Relaxed structures: CH6N4O4

Hydrostatic pressure was applied to CH6N4O4. The atoms and the lattice relaxed at each pressure.

CH6N4O4 (P21/c), relaxed in HSE06+D3 (VASP):
{"group": "P2_1/c", "cell": {"a": 3.625, "b": 13.706, "c": 10.75, "beta": 100.17}, "sites": [["C", "4e", 0.2071, 0.5061, 0.8448], ["H", "4e", 0.0876, 0.0384, 0.4098], ["H", "4e", 0.1404, 0.6751, 0.5116], ["H", "4e", 0.3132, 0.2358, 0.403], ["H", "4e", 0.3219, 0.1529, 0.8502], ["H", "4e", 0.3872, 0.7201, 0.4049], ["H", "4e", 0.4322, 0.6029, 0.4413], ["N", "4e", 0.2754, 0.6012, 0.8759], ["N", "4e", 0.2762, 0.0383, 0.2386], ["N", "4e", 0.2888, 0.193, 0.9272], ["N", "4e", 0.3945, 0.6709, 0.4776], ["O", "4e", 0.1949, 0.1272, 0.2291], ["O", "4e", 0.1996, 0.6269, 0.9805], ["O", "4e", 0.4044, 0.6615, 0.8077], ["O", "4e", 0.4132, 0.504, 0.654]]}

CH6N4O4 (P21/c), relaxed in rVV10 (our DFT code):
{"group": "P2_1/c", "cell": {"a": 3.631, "b": 13.746, "c": 10.716, "beta": 101.56}, "sites": [["C", "4e", 0.2101, 0.5052, 0.846], ["H", "4e", 0.0878, 0.0396, 0.4104], ["H", "4e", 0.1372, 0.675, 0.5137], ["H", "4e", 0.3112, 0.2348, 0.3978], ["H", "4e", 0.3168, 0.1532, 0.8444], ["H", "4e", 0.3829, 0.7205, 0.4053], ["H", "4e", 0.4305, 0.6021, 0.4427], ["N", "4e", 0.2789, 0.601, 0.8785], ["N", "4e", 0.2812, 0.1935, 0.9221], ["N", "4e", 0.2815, 0.0394, 0.2389], ["N", "4e", 0.3913, 0.6706, 0.4789], ["O", "4e", 0.2003, 0.1298, 0.2282], ["O", "4e", 0.201, 0.6272, 0.9849], ["O", "4e", 0.4112, 0.6624, 0.81], ["O", "4e", 0.4218, 0.5041, 0.6538]]}

CH6N4O4 (P21/c), relaxed in r2SCAN+D3(BJ) (our DFT code):
{"group": "P2_1/c", "cell": {"a": 3.592, "b": 13.701, "c": 10.663, "beta": 101.34}, "sites": [["C", "4e", 0.2114, 0.5074, 0.8461], ["H", "4e", 0.0919, 0.0373, 0.4111], ["H", "4e", 0.1368, 0.6744, 0.512], ["H", "4e", 0.3124, 0.2352, 0.4022], ["H", "4e", 0.315, 0.1539, 0.8471], ["H", "4e", 0.3824, 0.7187, 0.4035], ["H", "4e", 0.4315, 0.6015, 0.4421], ["N", "4e", 0.2783, 0.0368, 0.2383], ["N", "4e", 0.2797, 0.603, 0.8775], ["N", "4e", 0.2819, 0.1933, 0.9252], ["N", "4e", 0.3921, 0.6697, 0.4774], ["O", "4e", 0.1966, 0.126, 0.2279], ["O", "4e", 0.2031, 0.6293, 0.9827], ["O", "4e", 0.4095, 0.6632, 0.8087], ["O", "4e", 0.4133, 0.5064, 0.6533]]}

CH6N4O4 (P21/c), relaxed in r2SCAN+D4 (our DFT code):
{"group": "P2_1/c", "cell": {"a": 3.59, "b": 13.713, "c": 10.694, "beta": 101.02}, "sites": [["C", "4e", 0.2111, 0.5078, 0.8462], ["H", "4e", 0.0917, 0.0368, 0.4112], ["H", "4e", 0.1363, 0.6739, 0.5112], ["H", "4e", 0.3144, 0.2354, 0.4039], ["H", "4e", 0.3185, 0.154, 0.8482], ["H", "4e", 0.3836, 0.7183, 0.4031], ["H", "4e", 0.4328, 0.6012, 0.4416], ["N", "4e", 0.2769, 0.0364, 0.2385], ["N", "4e", 0.2808, 0.6033, 0.8775], ["N", "4e", 0.2835, 0.1931, 0.9262], ["N", "4e", 0.3923, 0.6693, 0.4767], ["O", "4e", 0.1938, 0.1254, 0.2281], ["O", "4e", 0.2051, 0.6294, 0.9826], ["O", "4e", 0.411, 0.6633, 0.8087], ["O", "4e", 0.4123, 0.5066, 0.6535]]}

CH6N4O4 (P21/c), relaxed in PBEsol+D3 (SIESTA):
{"group": "P2_1/c", "cell": {"a": 3.444, "b": 13.502, "c": 10.53, "beta": 101.26}, "sites": [["C", "4e", 0.2183, 0.505, 0.854], ["H", "4e", 0.0837, 0.042, 0.4213], ["H", "4e", 0.0981, 0.6738, 0.5181], ["H", "4e", 0.3083, 0.2358, 0.3959], ["H", "4e", 0.3152, 0.1476, 0.8432], ["H", "4e", 0.3714, 0.7208, 0.4022], ["H", "4e", 0.4224, 0.598, 0.4369], ["N", "4e", 0.2784, 0.6042, 0.8827], ["N", "4e", 0.279, 0.1902, 0.9235], ["N", "4e", 0.2961, 0.0414, 0.2448], ["N", "4e", 0.3785, 0.6681, 0.4775], ["O", "4e", 0.1924, 0.6321, 0.9899], ["O", "4e", 0.2189, 0.1335, 0.2369], ["O", "4e", 0.4109, 0.6661, 0.8106], ["O", "4e", 0.4378, 0.5032, 0.657]]}

CH6N4O4 (P21/c), at 2 GPa, relaxed in HSE06+D3 (VASP):
{"group": "P2_1/c", "cell": {"a": 3.512, "b": 13.463, "c": 10.531, "beta": 101.96}, "sites": [["C", "4e", 0.2074, 0.5063, 0.848], ["H", "4e", 0.0879, 0.0393, 0.4139], ["H", "4e", 0.1363, 0.6735, 0.5152], ["H", "4e", 0.2973, 0.2355, 0.3972], ["H", "4e", 0.3001, 0.1515, 0.8431], ["H", "4e", 0.3841, 0.7177, 0.4044], ["H", "4e", 0.4346, 0.5991, 0.4443], ["N", "4e", 0.2719, 0.1921, 0.9219], ["N", "4e", 0.2733, 0.6033, 0.8785], ["N", "4e", 0.2759, 0.0392, 0.2403], ["N", "4e", 0.3965, 0.6685, 0.4799], ["O", "4e", 0.1956, 0.6303, 0.9842], ["O", "4e", 0.2023, 0.1301, 0.2321], ["O", "4e", 0.4035, 0.6642, 0.809], ["O", "4e", 0.4043, 0.5045, 0.653]]}

CH6N4O4 (P21/c), at 2 GPa, relaxed in rVV10 (our DFT code):
{"group": "P2_1/c", "cell": {"a": 3.522, "b": 13.511, "c": 10.523, "beta": 103.17}, "sites": [["C", "4e", 0.2091, 0.5056, 0.8483], ["H", "4e", 0.0868, 0.0403, 0.4134], ["H", "4e", 0.1362, 0.6737, 0.5171], ["H", "4e", 0.2948, 0.1534, 0.837], ["H", "4e", 0.2963, 0.2334, 0.3935], ["H", "4e", 0.3832, 0.7174, 0.4045], ["H", "4e", 0.4369, 0.598, 0.4468], ["N", "4e", 0.2632, 0.1935, 0.917], ["N", "4e", 0.2776, 0.6032, 0.8807], ["N", "4e", 0.2787, 0.0396, 0.2394], ["N", "4e", 0.396, 0.6682, 0.4812], ["O", "4e", 0.1975, 0.6304, 0.9881], ["O", "4e", 0.2047, 0.1321, 0.2298], ["O", "4e", 0.4095, 0.5056, 0.6517], ["O", "4e", 0.4131, 0.6652, 0.8115]]}

CH6N4O4 (P21/c), at 2 GPa, relaxed in r2SCAN+D3(BJ) (our DFT code):
{"group": "P2_1/c", "cell": {"a": 3.475, "b": 13.451, "c": 10.474, "beta": 102.89}, "sites": [["C", "4e", 0.2114, 0.5074, 0.8493], ["H", "4e", 0.0927, 0.0385, 0.4153], ["H", "4e", 0.1325, 0.673, 0.5155], ["H", "4e", 0.2949, 0.1532, 0.8401], ["H", "4e", 0.2992, 0.2343, 0.3974], ["H", "4e", 0.3809, 0.716, 0.403], ["H", "4e", 0.436, 0.5975, 0.4456], ["N", "4e", 0.2658, 0.1929, 0.92], ["N", "4e", 0.2773, 0.0377, 0.24], ["N", "4e", 0.278, 0.6049, 0.8801], ["N", "4e", 0.3946, 0.6674, 0.4796], ["O", "4e", 0.1993, 0.6323, 0.9863], ["O", "4e", 0.2044, 0.1291, 0.2311], ["O", "4e", 0.4021, 0.507, 0.652], ["O", "4e", 0.4102, 0.6658, 0.8103]]}

CH6N4O4 (P21/c), at 2 GPa, relaxed in r2SCAN+D4 (our DFT code):
{"group": "P2_1/c", "cell": {"a": 3.48, "b": 13.464, "c": 10.481, "beta": 102.8}, "sites": [["C", "4e", 0.2111, 0.5075, 0.8492], ["H", "4e", 0.0925, 0.0382, 0.4153], ["H", "4e", 0.1335, 0.673, 0.5153], ["H", "4e", 0.2951, 0.1532, 0.8405], ["H", "4e", 0.2988, 0.2345, 0.3978], ["H", "4e", 0.3819, 0.716, 0.4029], ["H", "4e", 0.4367, 0.5976, 0.4454], ["N", "4e", 0.2656, 0.1928, 0.9204], ["N", "4e", 0.2765, 0.0376, 0.2399], ["N", "4e", 0.2783, 0.605, 0.8801], ["N", "4e", 0.3953, 0.6673, 0.4794], ["O", "4e", 0.2003, 0.6322, 0.9863], ["O", "4e", 0.2028, 0.1288, 0.2311], ["O", "4e", 0.4016, 0.5071, 0.6521], ["O", "4e", 0.4102, 0.6657, 0.8102]]}

CH6N4O4 (P21/c), at 2 GPa, relaxed in PBEsol+D3 (SIESTA):
{"group": "P2_1/c", "cell": {"a": 3.356, "b": 13.262, "c": 10.414, "beta": 102.66}, "sites": [["C", "4e", 0.2111, 0.5056, 0.8552], ["H", "4e", 0.076, 0.0426, 0.4228], ["H", "4e", 0.1063, 0.672, 0.5232], ["H", "4e", 0.2878, 0.2355, 0.3901], ["H", "4e", 0.2905, 0.1461, 0.8365], ["H", "4e", 0.381, 0.7186, 0.4036], ["H", "4e", 0.4387, 0.5942, 0.4407], ["N", "4e", 0.2562, 0.1892, 0.9175], ["N", "4e", 0.2791, 0.6061, 0.8849], ["N", "4e", 0.2833, 0.0413, 0.2444], ["N", "4e", 0.3912, 0.6655, 0.4805], ["O", "4e", 0.1975, 0.6346, 0.9934], ["O", "4e", 0.2113, 0.1354, 0.2371], ["O", "4e", 0.4144, 0.505, 0.6545], ["O", "4e", 0.4163, 0.6685, 0.8126]]}

CH6N4O4 (P21/c), at 4 GPa, relaxed in HSE06+D3 (VASP):
{"group": "P2_1/c", "cell": {"a": 3.429, "b": 13.268, "c": 10.404, "beta": 102.81}, "sites": [["C", "4e", 0.2048, 0.5067, 0.8499], ["H", "4e", 0.0839, 0.0396, 0.4163], ["H", "4e", 0.1375, 0.6723, 0.5175], ["H", "4e", 0.2858, 0.2348, 0.3938], ["H", "4e", 0.286, 0.151, 0.838], ["H", "4e", 0.3898, 0.7157, 0.4043], ["H", "4e", 0.4436, 0.596, 0.447], ["N", "4e", 0.2576, 0.1916, 0.918], ["N", "4e", 0.2701, 0.0392, 0.2406], ["N", "4e", 0.2761, 0.6049, 0.881], ["N", "4e", 0.4032, 0.6666, 0.4815], ["O", "4e", 0.1983, 0.1316, 0.2327], ["O", "4e", 0.199, 0.6325, 0.9879], ["O", "4e", 0.3929, 0.5057, 0.6514], ["O", "4e", 0.4117, 0.6661, 0.8113]]}

CH6N4O4 (P21/c), at 4 GPa, relaxed in rVV10 (our DFT code):
{"group": "P2_1/c", "cell": {"a": 3.439, "b": 13.318, "c": 10.424, "beta": 103.91}, "sites": [["C", "4e", 0.2067, 0.5062, 0.8503], ["H", "4e", 0.0827, 0.0403, 0.4158], ["H", "4e", 0.14, 0.6723, 0.5192], ["H", "4e", 0.279, 0.1525, 0.8327], ["H", "4e", 0.2826, 0.2331, 0.3905], ["H", "4e", 0.3917, 0.7155, 0.4046], ["H", "4e", 0.4486, 0.5949, 0.4491], ["N", "4e", 0.247, 0.1928, 0.9134], ["N", "4e", 0.2721, 0.0395, 0.2399], ["N", "4e", 0.2813, 0.6049, 0.8831], ["N", "4e", 0.4052, 0.6662, 0.4827], ["O", "4e", 0.1998, 0.1334, 0.2308], ["O", "4e", 0.2023, 0.6329, 0.9915], ["O", "4e", 0.3969, 0.5068, 0.6504], ["O", "4e", 0.4229, 0.6671, 0.8137]]}

CH6N4O4 (P21/c), at 4 GPa, relaxed in r2SCAN+D3(BJ) (our DFT code):
{"group": "P2_1/c", "cell": {"a": 3.389, "b": 13.251, "c": 10.38, "beta": 103.61}, "sites": [["C", "4e", 0.2082, 0.5079, 0.8513], ["H", "4e", 0.088, 0.0387, 0.4178], ["H", "4e", 0.1352, 0.6715, 0.5178], ["H", "4e", 0.2797, 0.1521, 0.8358], ["H", "4e", 0.2862, 0.234, 0.3942], ["H", "4e", 0.3891, 0.714, 0.4032], ["H", "4e", 0.4476, 0.5943, 0.4479], ["N", "4e", 0.2501, 0.1921, 0.9164], ["N", "4e", 0.27, 0.0378, 0.2407], ["N", "4e", 0.2815, 0.6066, 0.8827], ["N", "4e", 0.4033, 0.6653, 0.481], ["O", "4e", 0.1988, 0.1307, 0.2324], ["O", "4e", 0.2047, 0.6346, 0.9899], ["O", "4e", 0.3885, 0.508, 0.651], ["O", "4e", 0.4189, 0.6677, 0.8125]]}

CH6N4O4 (P21/c), at 4 GPa, relaxed in r2SCAN+D4 (our DFT code):
{"group": "P2_1/c", "cell": {"a": 3.394, "b": 13.264, "c": 10.385, "beta": 103.58}, "sites": [["C", "4e", 0.2085, 0.5078, 0.8512], ["H", "4e", 0.0886, 0.0386, 0.4177], ["H", "4e", 0.1344, 0.6716, 0.5176], ["H", "4e", 0.2811, 0.1522, 0.8361], ["H", "4e", 0.2878, 0.234, 0.3946], ["H", "4e", 0.3878, 0.7141, 0.403], ["H", "4e", 0.4462, 0.5945, 0.4477], ["N", "4e", 0.2516, 0.1922, 0.9167], ["N", "4e", 0.2709, 0.0378, 0.2407], ["N", "4e", 0.2809, 0.6065, 0.8825], ["N", "4e", 0.402, 0.6654, 0.4808], ["O", "4e", 0.2001, 0.1306, 0.2325], ["O", "4e", 0.204, 0.6344, 0.9896], ["O", "4e", 0.3896, 0.508, 0.651], ["O", "4e", 0.4176, 0.6676, 0.8123]]}

CH6N4O4 (P21/c), at 4 GPa, relaxed in PBEsol+D3 (SIESTA):
{"group": "P2_1/c", "cell": {"a": 3.277, "b": 13.086, "c": 10.365, "beta": 103.26}, "sites": [["C", "4e", 0.2071, 0.5062, 0.8568], ["H", "4e", 0.0721, 0.0429, 0.4249], ["H", "4e", 0.105, 0.6704, 0.5259], ["H", "4e", 0.2806, 0.2352, 0.3884], ["H", "4e", 0.2808, 0.1451, 0.8334], ["H", "4e", 0.3864, 0.7162, 0.4035], ["H", "4e", 0.45, 0.5908, 0.4426], ["N", "4e", 0.2457, 0.1884, 0.9149], ["N", "4e", 0.274, 0.0411, 0.2449], ["N", "4e", 0.2808, 0.6078, 0.8866], ["N", "4e", 0.3966, 0.6631, 0.4812], ["O", "4e", 0.2026, 0.6369, 0.996], ["O", "4e", 0.2059, 0.1366, 0.2385], ["O", "4e", 0.3956, 0.5064, 0.6531], ["O", "4e", 0.4212, 0.6705, 0.8139]]}

CH6N4O4 (P21/c), at 6 GPa, relaxed in HSE06+D3 (VASP):
{"group": "P2_1/c", "cell": {"a": 3.361, "b": 13.11, "c": 10.311, "beta": 103.46}, "sites": [["C", "4e", 0.2033, 0.5069, 0.8512], ["H", "4e", 0.0818, 0.0401, 0.418], ["H", "4e", 0.1331, 0.6715, 0.5187], ["H", "4e", 0.2805, 0.1509, 0.8348], ["H", "4e", 0.2829, 0.234, 0.3922], ["H", "4e", 0.389, 0.714, 0.4034], ["H", "4e", 0.446, 0.5935, 0.4486], ["N", "4e", 0.2518, 0.1915, 0.9157], ["N", "4e", 0.2675, 0.0394, 0.241], ["N", "4e", 0.2767, 0.6061, 0.8826], ["N", "4e", 0.4031, 0.6651, 0.4819], ["O", "4e", 0.1997, 0.6343, 0.9902], ["O", "4e", 0.2008, 0.1331, 0.2338], ["O", "4e", 0.384, 0.5066, 0.6502], ["O", "4e", 0.4151, 0.6678, 0.8124]]}

CH6N4O4 (P21/c), at 6 GPa, relaxed in rVV10 (our DFT code):
{"group": "P2_1/c", "cell": {"a": 3.368, "b": 13.175, "c": 10.356, "beta": 104.45}, "sites": [["C", "4e", 0.2038, 0.5067, 0.8514], ["H", "4e", 0.0792, 0.0406, 0.4172], ["H", "4e", 0.1378, 0.6712, 0.5199], ["H", "4e", 0.2729, 0.1525, 0.8302], ["H", "4e", 0.2788, 0.2324, 0.3898], ["H", "4e", 0.3936, 0.7137, 0.4036], ["H", "4e", 0.4542, 0.5924, 0.4505], ["N", "4e", 0.2399, 0.1926, 0.9116], ["N", "4e", 0.2677, 0.0394, 0.2402], ["N", "4e", 0.2828, 0.6062, 0.8845], ["N", "4e", 0.4074, 0.6646, 0.4828], ["O", "4e", 0.2007, 0.1345, 0.2321], ["O", "4e", 0.2048, 0.6347, 0.9936], ["O", "4e", 0.3858, 0.5079, 0.649], ["O", "4e", 0.4288, 0.6684, 0.8149]]}

CH6N4O4 (P21/c), at 6 GPa, relaxed in r2SCAN+D3(BJ) (our DFT code):
{"group": "P2_1/c", "cell": {"a": 3.32, "b": 13.097, "c": 10.314, "beta": 104.15}, "sites": [["C", "4e", 0.2066, 0.508, 0.8528], ["H", "4e", 0.0863, 0.0392, 0.4197], ["H", "4e", 0.1315, 0.6704, 0.5188], ["H", "4e", 0.274, 0.1512, 0.8333], ["H", "4e", 0.2826, 0.2338, 0.3925], ["H", "4e", 0.3901, 0.7125, 0.4026], ["H", "4e", 0.4517, 0.5918, 0.4489], ["N", "4e", 0.2437, 0.1915, 0.9143], ["N", "4e", 0.2671, 0.0381, 0.2415], ["N", "4e", 0.282, 0.6078, 0.8841], ["N", "4e", 0.4045, 0.6636, 0.4813], ["O", "4e", 0.2008, 0.1323, 0.2341], ["O", "4e", 0.2056, 0.6363, 0.992], ["O", "4e", 0.3792, 0.5087, 0.6502], ["O", "4e", 0.4222, 0.6693, 0.8136]]}

CH6N4O4 (P21/c), at 6 GPa, relaxed in r2SCAN+D4 (our DFT code):
{"group": "P2_1/c", "cell": {"a": 3.322, "b": 13.106, "c": 10.327, "beta": 104.13}, "sites": [["C", "4e", 0.2073, 0.5079, 0.8529], ["H", "4e", 0.0881, 0.0393, 0.4199], ["H", "4e", 0.1289, 0.6702, 0.5183], ["H", "4e", 0.277, 0.1512, 0.834], ["H", "4e", 0.2857, 0.2339, 0.3933], ["H", "4e", 0.3872, 0.7124, 0.4022], ["H", "4e", 0.4492, 0.5918, 0.4485], ["N", "4e", 0.2466, 0.1915, 0.9149], ["N", "4e", 0.268, 0.0382, 0.2418], ["N", "4e", 0.2804, 0.6078, 0.8837], ["N", "4e", 0.4017, 0.6635, 0.4808], ["O", "4e", 0.2034, 0.6363, 0.9914], ["O", "4e", 0.2035, 0.1324, 0.2346], ["O", "4e", 0.3789, 0.5086, 0.6503], ["O", "4e", 0.4192, 0.6693, 0.8131]]}

CH6N4O4 (P21/c), at 6 GPa, relaxed in PBEsol+D3 (SIESTA):
{"group": "P2_1/c", "cell": {"a": 3.217, "b": 12.944, "c": 10.322, "beta": 103.8}, "sites": [["C", "4e", 0.2044, 0.5064, 0.8578], ["H", "4e", 0.0703, 0.0435, 0.4262], ["H", "4e", 0.1004, 0.6693, 0.5276], ["H", "4e", 0.2778, 0.1445, 0.8313], ["H", "4e", 0.2801, 0.2347, 0.3877], ["H", "4e", 0.3858, 0.7144, 0.4028], ["H", "4e", 0.4545, 0.5882, 0.4437], ["N", "4e", 0.2423, 0.1879, 0.9132], ["N", "4e", 0.269, 0.0412, 0.2453], ["N", "4e", 0.2796, 0.609, 0.8874], ["N", "4e", 0.396, 0.6612, 0.4812], ["O", "4e", 0.2026, 0.6385, 0.9973], ["O", "4e", 0.2077, 0.1379, 0.2397], ["O", "4e", 0.3827, 0.5074, 0.6521], ["O", "4e", 0.4218, 0.6721, 0.8145]]}

CH6N4O4 (P21/c), at 8 GPa, relaxed in HSE06+D3 (VASP):
{"group": "P2_1/c", "cell": {"a": 3.306, "b": 12.982, "c": 10.242, "beta": 103.99}, "sites": [["C", "4e", 0.2026, 0.5072, 0.8528], ["H", "4e", 0.0811, 0.0405, 0.42], ["H", "4e", 0.129, 0.6703, 0.5193], ["H", "4e", 0.2764, 0.1504, 0.8327], ["H", "4e", 0.2806, 0.2338, 0.3915], ["H", "4e", 0.3877, 0.7125, 0.4024], ["H", "4e", 0.4483, 0.5911, 0.449], ["N", "4e", 0.2475, 0.191, 0.9143], ["N", "4e", 0.2657, 0.0394, 0.2418], ["N", "4e", 0.2769, 0.6074, 0.8839], ["N", "4e", 0.4028, 0.6635, 0.4818], ["O", "4e", 0.2, 0.6361, 0.9921], ["O", "4e", 0.2034, 0.1342, 0.2353], ["O", "4e", 0.3768, 0.5074, 0.6498], ["O", "4e", 0.4171, 0.6693, 0.8132]]}

CH6N4O4 (P21/c), at 8 GPa, relaxed in rVV10 (our DFT code):
{"group": "P2_1/c", "cell": {"a": 3.307, "b": 13.042, "c": 10.317, "beta": 104.81}, "sites": [["C", "4e", 0.2026, 0.507, 0.8526], ["H", "4e", 0.0782, 0.0409, 0.4189], ["H", "4e", 0.1333, 0.6701, 0.5203], ["H", "4e", 0.2705, 0.1517, 0.8289], ["H", "4e", 0.278, 0.2323, 0.3892], ["H", "4e", 0.3938, 0.712, 0.4027], ["H", "4e", 0.4572, 0.59, 0.4512], ["N", "4e", 0.2361, 0.192, 0.9104], ["N", "4e", 0.2645, 0.0394, 0.2409], ["N", "4e", 0.2826, 0.6074, 0.8855], ["N", "4e", 0.4074, 0.6629, 0.4826], ["O", "4e", 0.2012, 0.1356, 0.2334], ["O", "4e", 0.2054, 0.6364, 0.995], ["O", "4e", 0.3766, 0.5087, 0.6485], ["O", "4e", 0.4294, 0.6702, 0.8154]]}

CH6N4O4 (P21/c), at 8 GPa, relaxed in r2SCAN+D3(BJ) (our DFT code):
{"group": "P2_1/c", "cell": {"a": 3.258, "b": 12.958, "c": 10.283, "beta": 104.54}, "sites": [["C", "4e", 0.2049, 0.5081, 0.8541], ["H", "4e", 0.0857, 0.0398, 0.4215], ["H", "4e", 0.1262, 0.6691, 0.5193], ["H", "4e", 0.2721, 0.1501, 0.8321], ["H", "4e", 0.2827, 0.2338, 0.3918], ["H", "4e", 0.3895, 0.7109, 0.4019], ["H", "4e", 0.4545, 0.5893, 0.4494], ["N", "4e", 0.2406, 0.1908, 0.9131], ["N", "4e", 0.2636, 0.0385, 0.2424], ["N", "4e", 0.2808, 0.6089, 0.885], ["N", "4e", 0.4037, 0.6619, 0.4811], ["O", "4e", 0.2035, 0.1338, 0.236], ["O", "4e", 0.2048, 0.6379, 0.9931], ["O", "4e", 0.368, 0.5093, 0.6496], ["O", "4e", 0.4222, 0.6708, 0.814]]}

CH6N4O4 (P21/c), at 8 GPa, relaxed in r2SCAN+D4 (our DFT code):
{"group": "P2_1/c", "cell": {"a": 3.26, "b": 12.969, "c": 10.289, "beta": 104.52}, "sites": [["C", "4e", 0.2056, 0.508, 0.8541], ["H", "4e", 0.0871, 0.0399, 0.4216], ["H", "4e", 0.1244, 0.669, 0.5189], ["H", "4e", 0.2744, 0.1502, 0.8325], ["H", "4e", 0.2848, 0.2338, 0.3924], ["H", "4e", 0.3874, 0.7109, 0.4016], ["H", "4e", 0.4525, 0.5894, 0.4492], ["N", "4e", 0.2428, 0.1908, 0.9135], ["N", "4e", 0.2648, 0.0385, 0.2425], ["N", "4e", 0.2798, 0.6089, 0.8847], ["N", "4e", 0.4016, 0.6619, 0.4807], ["O", "4e", 0.2032, 0.6378, 0.9927], ["O", "4e", 0.2059, 0.1338, 0.2363], ["O", "4e", 0.3686, 0.5092, 0.6497], ["O", "4e", 0.4203, 0.6708, 0.8137]]}

CH6N4O4 (P21/c), at 8 GPa, relaxed in PBEsol+D3 (SIESTA):
{"group": "P2_1/c", "cell": {"a": 3.169, "b": 12.833, "c": 10.272, "beta": 104.2}, "sites": [["C", "4e", 0.2017, 0.5067, 0.8588], ["H", "4e", 0.0672, 0.0438, 0.4274], ["H", "4e", 0.0999, 0.6685, 0.5289], ["H", "4e", 0.2746, 0.1438, 0.8296], ["H", "4e", 0.2781, 0.2345, 0.3868], ["H", "4e", 0.388, 0.7131, 0.4022], ["H", "4e", 0.4601, 0.5862, 0.4443], ["N", "4e", 0.2376, 0.1875, 0.9117], ["N", "4e", 0.2641, 0.0412, 0.2455], ["N", "4e", 0.2802, 0.61, 0.8884], ["N", "4e", 0.3977, 0.6598, 0.4811], ["O", "4e", 0.2047, 0.64, 0.9989], ["O", "4e", 0.2063, 0.1388, 0.2406], ["O", "4e", 0.3717, 0.5081, 0.6512], ["O", "4e", 0.4248, 0.6733, 0.8151]]}
